Crystal record: La2YCr3O9 (P63cm)

The starting structure is that of YMnO3 (P63cm), with Mn replaced by Cr, and the Y on one of its sites replaced by La.

Method
VASP relaxed the atoms and the lattice in PBE+U, with PBE PAW potentials (O, Cr_pv, Y_sv, La), a 520 eV cutoff, Gaussian smearing of 0.05 eV, U = 3.7 eV on Cr d and 4×4×2 k-points along the computed cell's own vectors. r2SCAN was run once at that geometry, with no U, from the same starting spins. Its potential for Cr has the 3p shell in the core. The spins are collinear and spin–orbit coupling is left out, so no moment has an orbital part. An atom's moment is the part within a sphere round it, so the atoms' moments needn't add up to the cell's. In a test, such moments on V to Ni lay typically 0.2 to 0.4 μB from measured ordered moments. In a test, a search of spin orders like the one below ended with antiparallel spins for three in four known antiferromagnets, and with parallel ones for seven in eight ferromagnets.

Computing times, on virtual CPUs of a shared Intel Xeon server
Method | k-points | Work | Runs | Total CPU time
PBE+U (VASP) | 4×4×2 | 1 cell of 30 atoms, relaxed | 16 | 27 h
r2SCAN (VASP) | 4×4×2 | 1 cell of 30 atoms, fixed geometry | 1 | 16 h
A total includes any relaxation, mostly from another method's geometry, and further runs for band edges, spin states, other properties or references, whose cells and meshes can differ.

The PBE+U formation energy is against the pure elements, each relaxed by the same method but with no U on Cr. It includes the fitted corrections of Wang et al. (2021) that the Materials Project uses: −0.687 eV for each O and −1.999 eV for each Cr. In a test on known compounds, such values lay typically 0.05 eV per atom from measured enthalpies, and over 0.18 in one case of ten. It doesn't show whether the crystal is stable against other compounds.

Structure
The crystal is hexagonal (P63cm). Its 30-atom cell in fractional coordinates:
a, b, c = 6.305, 6.305, 12.094 Å; α, β, γ = 90°, 90°, 120°
O 0.333 0.6661 0.5149
O 0.6663 0.3327 0.0149
O 0.333 0.6661 0.0149
O 0.6663 0.3327 0.5149
O 0.9996 0.9994 0.4783
O 0.9996 0.9994 0.9783
O 0.9996 0.6587 0.3405
O 0.3403 0.9994 0.8405
O 0.6589 0.6587 0.8405
O 0.3403 0.3401 0.3405
O 0.6589 0.9994 0.3405
O 0.9996 0.3401 0.8405
O 0.9996 0.7041 0.6623
O 0.295 0.9994 0.1623
O 0.7043 0.7041 0.1623
O 0.295 0.2947 0.6623
O 0.7043 0.9994 0.6623
O 0.9996 0.2947 0.1623
Cr 0.9996 0.3267 0.0014
Cr 0.6723 0.9994 0.5014
Cr 0.3269 0.3267 0.5014
Cr 0.6723 0.6721 0.0014
Cr 0.3269 0.9994 0.0014
Cr 0.9996 0.6721 0.5014
Y 0.9996 0.9994 0.2747
Y 0.9996 0.9994 0.7747
La 0.333 0.6661 0.7366
La 0.6663 0.3327 0.2366
La 0.333 0.6661 0.2366
La 0.6663 0.3327 0.7366

Spin moments in μB, in the same order of atoms:
PBE+U: −0.08 −0.08 −0.08 −0.08 −0.06 −0.06 0.00 0.00 0.00 0.00 0.00 0.00 0.01 0.01 0.01 0.01 0.01 0.01 2.94 2.94 2.94 2.94 2.94 2.94 0.02 0.02 0.02 0.02 0.02 0.02
r2SCAN: −0.08 −0.08 −0.08 −0.08 −0.06 −0.06 0.02 0.02 0.02 0.02 0.02 0.02 0.03 0.03 0.03 0.03 0.03 0.03 2.89 2.89 2.89 2.89 2.89 2.89 0.03 0.03 0.02 0.02 0.02 0.02

Results
Property | Method and value
Net spin moment of the 30-atom cell | PBE+U gives 18.00 μB, r2SCAN gives 18.00 μB
Formation energy | PBE+U gives −2.979 eV/atom
Volume | PBE+U gives 13.88 Å³ per atom

In PBE+U the state given has parallel spins, and a gap at the computed k-points. Its spins started with sizes of 4 μB on Cr. The crystal was first relaxed from a start with parallel spins, and two other patterns of signs were then tried at that geometry. The first state was taken further. The nearest other had antiparallel spins that cancel, and lay 2 meV per atom of Cr above it. So small a difference leaves the true order open. While the symmetry was kept, the lowest of these states had partly filled d levels and no gap. So it was relaxed again with no symmetry, which lets the d orbitals fill otherwise. That lowered it by 45 meV per atom, and gave the structure and values here. The orders weren't compared again. Any distortions of under 0.02 Å were then averaged out.